Crystal record: Ba2CaFeO4 (Pmmm)

This crystal was modelled from Sr2CaFeO4 (Pmmm; itself made from SrFeO2 by substitution) by replacing Sr by Ba.

How was it computed?
We optimised the atoms and lattice with plane-wave PBEsol in VASP, keeping the symmetry. For comparison we relaxed it with the machine-learned potential SevenNet-0.

Computing times, on virtual CPUs of a shared server
Method | k-points | One run
PBEsol (VASP) | 11×9×5 | 3.3 min on 8 CPUs
SevenNet-0 | n/a | under 1 s on 1 CPU
One run is the wall time to compute the 8-atom cell from scratch, at fixed geometry with those k-points, plus any analysis of its bands, orbitals and charges, which differs between methods.

A machine-learned potential finds that this structure, once disturbed, distorts and gains at least 74 meV per atom. The density of states is a broadened average over interpolated bands, and can be 20% or more from the value at the Fermi level itself. PBEsol often misses the gap of magnetic compounds like this one. Bulk Ba2CaFeO4 was computed with parallel spins. At its relaxed geometry under PBEsol, one antiparallel start ends about 120 meV per magnetic atom higher, and no other order was tried.

What does the calculation predict?
Property | PBEsol | SevenNet-0
Formation energy (eV/atom) | −2.194 | n/a
Spin moment per atom (μB) | 0.43 | n/a
Volume per atom (Å³) | 16.77 | 17.94
Bulk modulus (GPa) | n/a | 70
Density of states at E_F (states/eV per atom) | 0.27 | n/a

It has no band gap in PBEsol.

What is known of its stability?
At 0 K, SevenNet-0 finds it unstable, with imaginary vibration at the zone centre (down to 147i cm⁻¹).

Where are the atoms?
The crystal is orthorhombic (Pmmm). Its primitive cell in POSCAR format:
Ba2CaFeO4
1.0
3.7341 0 0
0 4.3088 0
0 0 8.3402
O Ca Fe Ba
4 1 1 2
Direct
0 0.5 0
0 0 0.2793
0 0.5 0.5
0 0 0.7207
0 0 0
0 0 0.5
0.5 0.5 0.27
0.5 0.5 0.73